Relaxed structures: Ag2Cu

In Ag2Cu, one Ag atom in 16 (13-fold site) was replaced by Pd, Pt or Pb. All runs used one cell of 24 atoms, in which the atoms and the lattice relaxed.

Ag2Cu (P4/nmm), relaxed in r2SCAN:
{"group": "P4/nmm", "origin": 2, "cell": {"a": 2.872, "c": 11.157}, "sites": [["Ag", "2c", 0.25, 0.25, 0.4069], ["Ag", "2c", 0.25, 0.25, 0.7798], ["Cu", "2c", 0.25, 0.25, 0.0622]]}

Ag2Cu (P4/nmm), relaxed in PBEsol:
{"group": "P4/nmm", "origin": 2, "cell": {"a": 2.839, "c": 11.089}, "sites": [["Ag", "2c", 0.25, 0.25, 0.4076], ["Ag", "2c", 0.25, 0.25, 0.7779], ["Cu", "2c", 0.25, 0.25, 0.0637]]}

Ag2Cu (P4/nmm), relaxed in r2SCAN+SOC:
{"group": "P4/nmm", "origin": 2, "cell": {"a": 2.871, "c": 11.156}, "sites": [["Ag", "2c", 0.25, 0.25, 0.407], ["Ag", "2c", 0.25, 0.25, 0.7797], ["Cu", "2c", 0.25, 0.25, 0.0623]]}

Ag2Cu (P4/nmm), relaxed in HSE06:
{"group": "P4/nmm", "origin": 2, "cell": {"a": 2.912, "c": 11.196}, "sites": [["Ag", "2c", 0.25, 0.25, 0.4074], ["Ag", "2c", 0.25, 0.25, 0.7782], ["Cu", "2c", 0.25, 0.25, 0.0637]]}

Pd substituting for Ag (13-fold site) in Ag2Cu (P4/nmm), 1 in 16, relaxed in r2SCAN:
{"group": "I4mm", "cell": {"a": 5.756, "c": 22.081}, "sites": [["Ag", "2a", 0, 0, 0.2037], ["Ag", "2a", 0, 0, 0.7043], ["Ag", "2a", 0, 0, 0.8908], ["Ag", "4b", 0, 0.5, 0.2038], ["Ag", "4b", 0, 0.5, 0.3898], ["Ag", "8c", 0.2487, 0.2487, 0.2976], ["Ag", "8c", 0.2495, 0.2495, 0.1098], ["Cu", "2a", 0, 0, 0.029], ["Cu", "2a", 0, 0, 0.5313], ["Cu", "4b", 0, 0.5, 0.0303], ["Cu", "8c", 0.2461, 0.2461, 0.4679], ["Pd", "2a", 0, 0, 0.3914]]}

Pd substituting for Ag (13-fold site) in Ag2Cu (P4/nmm), 1 in 16, relaxed in PBEsol:
{"group": "I4mm", "cell": {"a": 5.68, "c": 22.02}, "sites": [["Ag", "2a", 0, 0, 0.2041], ["Ag", "2a", 0, 0, 0.7045], ["Ag", "2a", 0, 0, 0.8897], ["Ag", "4b", 0, 0.5, 0.2041], ["Ag", "4b", 0, 0.5, 0.3889], ["Ag", "8c", 0.2489, 0.2489, 0.2972], ["Ag", "8c", 0.2495, 0.2495, 0.1108], ["Cu", "2a", 0, 0, 0.0302], ["Cu", "2a", 0, 0, 0.5321], ["Cu", "4b", 0, 0.5, 0.0312], ["Cu", "8c", 0.2467, 0.2467, 0.4672], ["Pd", "2a", 0, 0, 0.3901]]}

Pd substituting for Ag (13-fold site) in Ag2Cu (P4/nmm), 1 in 16, relaxed in r2SCAN+SOC:
{"group": "I4mm", "cell": {"a": 5.752, "c": 22.092}, "sites": [["Ag", "2a", 0, 0, 0.2037], ["Ag", "2a", 0, 0, 0.7043], ["Ag", "2a", 0, 0, 0.8907], ["Ag", "4b", 0, 0.5, 0.2038], ["Ag", "4b", 0, 0.5, 0.3898], ["Ag", "8c", 0.2487, 0.2487, 0.2976], ["Ag", "8c", 0.2495, 0.2495, 0.1099], ["Cu", "2a", 0, 0, 0.0291], ["Cu", "2a", 0, 0, 0.5313], ["Cu", "4b", 0, 0.5, 0.0304], ["Cu", "8c", 0.2462, 0.2462, 0.4679], ["Pd", "2a", 0, 0, 0.3913]]}

Pd substituting for Ag (13-fold site) in Ag2Cu (P4/nmm), 1 in 16, relaxed in HSE06:
{"group": "I4mm", "cell": {"a": 5.815, "c": 22.3}, "sites": [["Ag", "2a", 0, 0, 0.2041], ["Ag", "2a", 0, 0, 0.7046], ["Ag", "2a", 0, 0, 0.8902], ["Ag", "4b", 0, 0.5, 0.2042], ["Ag", "4b", 0, 0.5, 0.389], ["Ag", "8c", 0.2485, 0.2485, 0.2975], ["Ag", "8c", 0.2494, 0.2494, 0.1107], ["Cu", "2a", 0, 0, 0.0295], ["Cu", "2a", 0, 0, 0.5322], ["Cu", "4b", 0, 0.5, 0.031], ["Cu", "8c", 0.2453, 0.2453, 0.4669], ["Pd", "2a", 0, 0, 0.3903]]}

Pt substituting for Ag (13-fold site) in Ag2Cu (P4/nmm), 1 in 16, relaxed in r2SCAN:
{"group": "I4mm", "cell": {"a": 5.755, "c": 22.098}, "sites": [["Ag", "2a", 0, 0, 0.2032], ["Ag", "2a", 0, 0, 0.7048], ["Ag", "2a", 0, 0, 0.8907], ["Ag", "4b", 0, 0.5, 0.2037], ["Ag", "4b", 0, 0.5, 0.3895], ["Ag", "8c", 0.2482, 0.2482, 0.2976], ["Ag", "8c", 0.2496, 0.2496, 0.1098], ["Cu", "2a", 0, 0, 0.0288], ["Cu", "2a", 0, 0, 0.5315], ["Cu", "4b", 0, 0.5, 0.0306], ["Cu", "8c", 0.2462, 0.2462, 0.4678], ["Pt", "2a", 0, 0, 0.3925]]}

Pt substituting for Ag (13-fold site) in Ag2Cu (P4/nmm), 1 in 16, relaxed in PBEsol:
{"group": "I4mm", "cell": {"a": 5.668, "c": 22.124}, "sites": [["Ag", "2a", 0, 0, 0.2037], ["Ag", "2a", 0, 0, 0.7049], ["Ag", "2a", 0, 0, 0.8896], ["Ag", "4b", 0, 0.5, 0.204], ["Ag", "4b", 0, 0.5, 0.3885], ["Ag", "8c", 0.2486, 0.2486, 0.2971], ["Ag", "8c", 0.2496, 0.2496, 0.1109], ["Cu", "2a", 0, 0, 0.03], ["Cu", "2a", 0, 0, 0.5324], ["Cu", "4b", 0, 0.5, 0.0315], ["Cu", "8c", 0.2466, 0.2466, 0.4671], ["Pt", "2a", 0, 0, 0.3909]]}

Pt substituting for Ag (13-fold site) in Ag2Cu (P4/nmm), 1 in 16, relaxed in r2SCAN+SOC:
{"group": "I4mm", "cell": {"a": 5.746, "c": 22.138}, "sites": [["Ag", "2a", 0, 0, 0.2033], ["Ag", "2a", 0, 0, 0.7049], ["Ag", "2a", 0, 0, 0.8907], ["Ag", "4b", 0, 0.5, 0.2037], ["Ag", "4b", 0, 0.5, 0.3894], ["Ag", "8c", 0.2482, 0.2482, 0.2976], ["Ag", "8c", 0.2496, 0.2496, 0.1099], ["Cu", "2a", 0, 0, 0.0288], ["Cu", "2a", 0, 0, 0.5316], ["Cu", "4b", 0, 0.5, 0.0307], ["Cu", "8c", 0.2461, 0.2461, 0.4677], ["Pt", "2a", 0, 0, 0.3924]]}

Pt substituting for Ag (13-fold site) in Ag2Cu (P4/nmm), 1 in 16, relaxed in HSE06:
{"group": "I4mm", "cell": {"a": 5.814, "c": 22.283}, "sites": [["Ag", "2a", 0, 0, 0.2036], ["Ag", "2a", 0, 0, 0.7053], ["Ag", "2a", 0, 0, 0.8902], ["Ag", "4b", 0, 0.5, 0.2041], ["Ag", "4b", 0, 0.5, 0.3888], ["Ag", "8c", 0.2479, 0.2479, 0.2977], ["Ag", "8c", 0.2495, 0.2495, 0.1107], ["Cu", "2a", 0, 0, 0.029], ["Cu", "2a", 0, 0, 0.5322], ["Cu", "4b", 0, 0.5, 0.0312], ["Cu", "8c", 0.2447, 0.2447, 0.4667], ["Pt", "2a", 0, 0, 0.3913]]}

Pb substituting for Ag (13-fold site) in Ag2Cu (P4/nmm), 1 in 16, relaxed in r2SCAN:
{"group": "I4mm", "cell": {"a": 5.9, "c": 21.725}, "sites": [["Ag", "2a", 0, 0, 0.201], ["Ag", "2a", 0, 0, 0.7016], ["Ag", "2a", 0, 0, 0.8876], ["Ag", "4b", 0, 0.5, 0.2018], ["Ag", "4b", 0, 0.5, 0.3914], ["Ag", "8c", 0.2467, 0.2467, 0.7934], ["Ag", "8c", 0.2472, 0.2472, 0.6095], ["Cu", "2a", 0, 0, 0.0369], ["Cu", "2a", 0, 0, 0.5298], ["Cu", "4b", 0, 0.5, 0.0313], ["Cu", "8c", 0.2363, 0.2363, 0.9723], ["Pb", "2a", 0, 0, 0.3931]]}

Pb substituting for Ag (13-fold site) in Ag2Cu (P4/nmm), 1 in 16, relaxed in PBEsol:
{"group": "I4mm", "cell": {"a": 5.78, "c": 21.954}, "sites": [["Ag", "2a", 0, 0, 0.2017], ["Ag", "2a", 0, 0, 0.7019], ["Ag", "2a", 0, 0, 0.8863], ["Ag", "4b", 0, 0.5, 0.2021], ["Ag", "4b", 0, 0.5, 0.39], ["Ag", "8c", 0.2474, 0.2474, 0.7932], ["Ag", "8c", 0.2477, 0.2477, 0.6107], ["Cu", "2a", 0, 0, 0.0376], ["Cu", "2a", 0, 0, 0.5306], ["Cu", "4b", 0, 0.5, 0.0325], ["Cu", "8c", 0.2361, 0.2361, 0.9713], ["Pb", "2a", 0, 0, 0.3918]]}

Pb substituting for Ag (13-fold site) in Ag2Cu (P4/nmm), 1 in 16, relaxed in r2SCAN+SOC:
{"group": "I4mm", "cell": {"a": 5.887, "c": 21.782}, "sites": [["Ag", "2a", 0, 0, 0.2011], ["Ag", "2a", 0, 0, 0.7016], ["Ag", "2a", 0, 0, 0.8876], ["Ag", "4b", 0, 0.5, 0.2019], ["Ag", "4b", 0, 0.5, 0.3912], ["Ag", "8c", 0.2468, 0.2468, 0.7934], ["Ag", "8c", 0.2474, 0.2474, 0.6096], ["Cu", "2a", 0, 0, 0.0367], ["Cu", "2a", 0, 0, 0.5301], ["Cu", "4b", 0, 0.5, 0.0315], ["Cu", "8c", 0.2367, 0.2367, 0.9722], ["Pb", "2a", 0, 0, 0.3932]]}

Pb substituting for Ag (13-fold site) in Ag2Cu (P4/nmm), 1 in 16, relaxed in HSE06:
{"group": "I4mm", "cell": {"a": 5.978, "c": 21.798}, "sites": [["Ag", "2a", 0, 0, 0.2012], ["Ag", "2a", 0, 0, 0.7023], ["Ag", "2a", 0, 0, 0.8869], ["Ag", "4b", 0, 0.5, 0.2021], ["Ag", "4b", 0, 0.5, 0.3906], ["Ag", "8c", 0.2473, 0.2473, 0.6101], ["Ag", "8c", 0.2474, 0.2474, 0.7936], ["Cu", "2a", 0, 0, 0.037], ["Cu", "2a", 0, 0, 0.5304], ["Cu", "4b", 0, 0.5, 0.0318], ["Cu", "8c", 0.2368, 0.2368, 0.9713], ["Pb", "2a", 0, 0, 0.3927]]}
